Relaxed structures: VHf2TaC4

One point defect at a time was put into VHf2TaC4: V vacancy; N interstitial. The perfect cell has 32 atoms. Its lattice was held, and the atoms relaxed.

A neutral V vacancy in VHf2TaC4 (R-3m), 32-atom cell, relaxed in r2SCAN:
{"group": "R-3m", "cell": {"a": 6.341, "c": 30.878}, "sites": [["C", "6c", 0, 0, 0.1252], ["C", "6c", 0, 0, 0.3702], ["C", "18h", 0.0012, 0.5006, 0.1259], ["C", "18h", 0.0149, 0.5074, 0.3711], ["Hf", "6c", 0, 0, 0.252], ["Hf", "18h", 0.0039, 0.5019, 0.7447], ["Ta", "3b", 0, 0, 0.5], ["Ta", "9d", 0, 0.5, 0.5], ["V", "9e", 0, 0.5, 0]]}

A neutral V vacancy in VHf2TaC4 (R-3m), 32-atom cell, relaxed in PBEsol:
{"group": "R-3m", "cell": {"a": 6.3, "c": 30.676}, "sites": [["C", "6c", 0, 0, 0.1251], ["C", "6c", 0, 0, 0.37], ["C", "18h", 0.0011, 0.5005, 0.1256], ["C", "18h", 0.0135, 0.5068, 0.3703], ["Hf", "6c", 0, 0, 0.2518], ["Hf", "18h", 0.0031, 0.5015, 0.7449], ["Ta", "3b", 0, 0, 0.5], ["Ta", "9d", 0, 0.5, 0.5], ["V", "9e", 0, 0.5, 0]]}

A neutral N interstitial in VHf2TaC4 (R-3m), 32-atom cell, relaxed in r2SCAN:
33
Lattice="3.1706 5.4917 0 -6.3413 0 0 0 3.6611 10.2927" pbc="T T T"
C -3.167 3.252 0.202
C -3.167 1.949 0.912
C 0.004 1.794 1.124
C -1.472 4.654 1.086
C 1.479 4.654 1.086
Hf -4.757 0.953 2.432
Hf -1.577 0.953 2.432
Hf -3.167 3.745 2.405
Hf 0.004 3.69 2.442
C -4.734 2.77 3.796
C -1.6 2.77 3.796
C -3.167 5.522 3.79
C 0.004 5.515 3.79
Ta -3.167 1.849 5.049
Ta 0.004 1.838 5.091
Ta -1.588 4.585 5.061
Ta 1.595 4.585 5.061
C 0.004 3.636 6.333
C -3.167 3.651 6.35
C -1.6 6.409 6.333
C 1.607 6.409 6.333
Hf 0.004 5.469 7.629
Hf -4.733 2.749 7.693
Hf -1.602 2.749 7.693
Hf -3.167 5.434 7.704
C -4.793 4.563 9.02
C -1.541 4.563 9.02
C 0.004 7.275 9.002
N -3.167 7.223 9.14
V -1.298 6.232 10.146
V 1.305 6.232 10.146
V 0.004 3.764 10.233
V 0.004 9.029 10.256

A neutral N interstitial in VHf2TaC4 (R-3m), 32-atom cell, relaxed in PBEsol:
33
Lattice="3.15 5.4559 0 -6.2999 0 0 0 3.6373 10.2254" pbc="T T T"
C -3.146 3.265 0.212
C -3.146 1.947 0.905
C 0.004 1.78 1.108
C -1.478 4.604 1.063
C 1.485 4.604 1.063
Hf -4.722 0.939 2.41
Hf -1.571 0.939 2.41
Hf -3.146 3.713 2.414
Hf 0.004 3.657 2.418
C -4.706 2.746 3.77
C -1.587 2.746 3.77
C -3.146 5.485 3.766
C 0.004 5.473 3.761
Ta -3.146 1.83 5.022
Ta 0.004 1.824 5.049
Ta -1.576 4.553 5.029
Ta 1.583 4.553 5.029
C -3.146 3.628 6.307
C 0.004 3.615 6.292
C -1.587 6.366 6.293
C 1.594 6.366 6.293
Hf -4.705 2.729 7.643
Hf -1.588 2.729 7.643
Hf 0.004 5.434 7.591
Hf -3.146 5.405 7.654
C 0.004 7.235 8.944
C -4.756 4.533 8.973
C -1.537 4.533 8.973
N -3.146 7.194 9.084
V -1.295 6.206 10.084
V 1.302 6.206 10.084
V 0.004 3.734 10.165
V 0.004 8.98 10.166
